Zr2BTe (R-3m)

This crystal was built from Hf2BTe (R-3m) by replacing Hf by Zr.

Structure relaxed by r2SCAN in our DFT code. Relaxed separately: the hybrid HSE06 (our DFT code).

Computing times, on virtual CPUs of a shared AMD EPYC server
Method | k-points | One run
r2SCAN (our DFT code) | 12×12×12 | 68 s on 1 CPU
SCAN (GPAW) | 12×12×12 | not given
HSE12s (our DFT code) | 10×10×10 | 34 s on 8 CPUs
HSE06 (our DFT code) | 10×10×10 | 36 s on 8 CPUs
One run is the wall time to compute the 4-atom cell from scratch, at fixed geometry with those k-points, plus any analysis of its bands, orbitals and charges, which differs between methods.

The plasma energy is the unscreened one, from the bands' slopes on the Fermi surface, which was sampled on a fine grid of its own, and not on the k-mesh. It is not the plasmon's energy, which is shifted by transitions between bands. Among metals that have been measured, Drude fits to optical data mostly come within 10% of such values for simple and noble metals. They are up to about 40% lower for transition metals and their compounds, and lower still for strongly correlated ones. The mean over directions is a root mean square, and can be far from the value in any one direction: here the values in the basal plane and along c differ by a factor of up to 3.4. The resistivity is only the part that phonons cause in a perfect, ordered crystal, by the Boltzmann equation with harmonic phonons and no thermal expansion. In tests, half of 74 compounds measured 1.1 to 2 times r2SCAN's value, or 1.2 to 2.1 times PBEsol's, in part from their defects. A quarter measured more, carbides often several times as much, and a few about a third less than was computed. The mean over directions is the inverse of the mean conductivity, and is near a polycrystal's value. HSE06 tends to make a metal's bands too wide and its moments too large, so a GGA is often nearer to measurement.

The crystal is trigonal (R-3m). Its primitive cell in fractional coordinates:
a, b, c = 3.668, 3.668, 7.051 Å; α, β, γ = 90°, 105.07°, 120°
B 0 0 0
Te 0 0.5 0.5
Zr 0.5435 0.2718 0.8153
Zr 0.4565 0.7282 0.1847

At 0 K, r2SCAN finds no imaginary vibration in a supercell of 256 atoms.

Method | Formation energy (eV/atom) | Volume per atom (Å³) | Resistivity from phonons at 300 K (mean over directions), in μΩ cm | Drude plasma energy (mean over directions), in eV
r2SCAN | −0.888 | 19.59 | 31.9 | 4.01
HSE06 | −0.910 | 19.26 | n/a | n/a

It has no band gap in r2SCAN, and the states at the Fermi level are mainly Zr d. It has none in HSE12s or HSE06 either.